Crystal record: K2Pb2CS (P3m1)

K2Pb2CS was modelled from K2Sn2CS (P3m1; itself made from KSnAs by substitution) by replacing Sn by Pb.

PBE: plane-wave DFT (GPAW), gave the structure
SevenNet-l3i5: machine-learned potential, relaxed for itself

Computing times, on virtual CPUs of a shared server
Method | k-points | One run
PBE (GPAW) | 12×12×3 | 4.3 min on 2 CPUs
r2SCAN (VASP) | 12×12×3 | not given
SevenNet-l3i5 | n/a | under 1 s on 1 CPU
One run is the wall time to compute the 6-atom cell from scratch, at fixed geometry with those k-points, plus any analysis of its bands, orbitals and charges, which differs between methods.

The density of states is a broadened average over interpolated bands, and can be 20% or more from the value at the Fermi level itself. The formation energy's elemental references include diamond-cubic C and the S8 molecule.

The crystal is trigonal (P3m1). Its primitive cell in POSCAR format:
K2Pb2CS
1.0
3.4497 0 -1.9917
-3.4497 0 -1.9917
0 12.7729 0
C S K Pb
1 1 2 2
Direct
0.6667 0.3333 0.1907
0.3333 0.6667 0.648
0.3333 0.6667 0.043
0.6667 0.3333 0.4794
0 0 0.2575
0 0 0.7717

Formation energy (eV/atom): PBE gives 0.225, SevenNet-l3i5 gives 0.146
Volume per atom (Å³): PBE gives 29.25, SevenNet-l3i5 gives 28.22
Bulk modulus (GPa): SevenNet-l3i5 gives 18
Density of states at E_F (states/eV per atom): PBE gives 0.83

It has no band gap in PBE, and the states at the Fermi level are mainly Pb p, S p and C p. Local-orbital LDA in the program CP2K disagrees on the volume per atom, giving 25.05 Å³.

At 0 K, SevenNet-l3i5 finds no imaginary vibration in a supercell of 24 atoms. In PBE it is unstable against its elements.